Relaxed structures: Ca2MgRhO6

Biaxial strain was applied to Ca2MgRhO6 in the (0001) plane. Positive strain is tensile. The atoms and the rest of the lattice relaxed, so that the only stress is the imposed one.

Ca2MgRhO6 (R-3), -1.2% biaxial strain in the (0001) plane, spin-polarized, not the ground state, relaxed in r2SCAN (VASP):
{"group": "R-3", "cell": {"a": 5.438, "c": 13.222}, "sites": [["Ca", "6c", 0, 0, 0.2517], ["Mg", "3a", 0, 0, 0], ["O", "18f", 0.0115, 0.4308, 0.2491], ["Rh", "3b", 0, 0, 0.5]]}

Ca2MgRhO6 (R-3), -1.2% biaxial strain in the (0001) plane, spin-polarized, not the ground state, relaxed in PBEsol (VASP) (doubtful):
{"group": "R-3", "cell": {"a": 5.409, "c": 13.173}, "sites": [["Ca", "6c", 0, 0, 0.2521], ["Mg", "3a", 0, 0, 0], ["O", "18f", 0.0113, 0.4287, 0.2493], ["Rh", "3b", 0, 0, 0.5]]}

Ca2MgRhO6 (R-3), -3.6% biaxial strain in the (0001) plane, spin-polarized, not the ground state, relaxed in r2SCAN (VASP):
{"group": "R-3", "cell": {"a": 5.306, "c": 13.538}, "sites": [["Ca", "6c", 0, 0, 0.2482], ["Mg", "3a", 0, 0, 0], ["O", "18f", 0.0067, 0.5735, 0.2478], ["Rh", "3b", 0, 0, 0.5]]}

Ca2MgRhO6 (R-3), -3.6% biaxial strain in the (0001) plane, spin-polarized, not the ground state, relaxed in PBEsol (VASP) (doubtful):
{"group": "R-3", "cell": {"a": 5.278, "c": 13.527}, "sites": [["Ca", "6c", 0, 0, 0.2444], ["Mg", "3a", 0, 0, 0], ["O", "18f", 0.0046, 0.5727, 0.2474], ["Rh", "3b", 0, 0, 0.5]]}

Ca2MgRhO6 (R-3), -3.6% biaxial strain in the (0001) plane, other dimensions held, spin-polarized, not the ground state, relaxed in r2SCAN (VASP):
{"group": "R-3", "cell": {"a": 5.306, "c": 13.091}, "sites": [["Ca", "6c", 0, 0, 0.2502], ["Mg", "3a", 0, 0, 0], ["O", "18f", 0.0076, 0.5767, 0.2491], ["Rh", "3b", 0, 0, 0.5]]}

Ca2MgRhO6 (R-3), -3.6% biaxial strain in the (0001) plane, other dimensions held, spin-polarized, not the ground state, relaxed in PBEsol (VASP) (doubtful):
{"group": "R-3", "cell": {"a": 5.278, "c": 13.013}, "sites": [["Ca", "6c", 0, 0, 0.2486], ["Mg", "3a", 0, 0, 0], ["O", "18f", 0.0064, 0.577, 0.2491], ["Rh", "3b", 0, 0, 0.5]]}
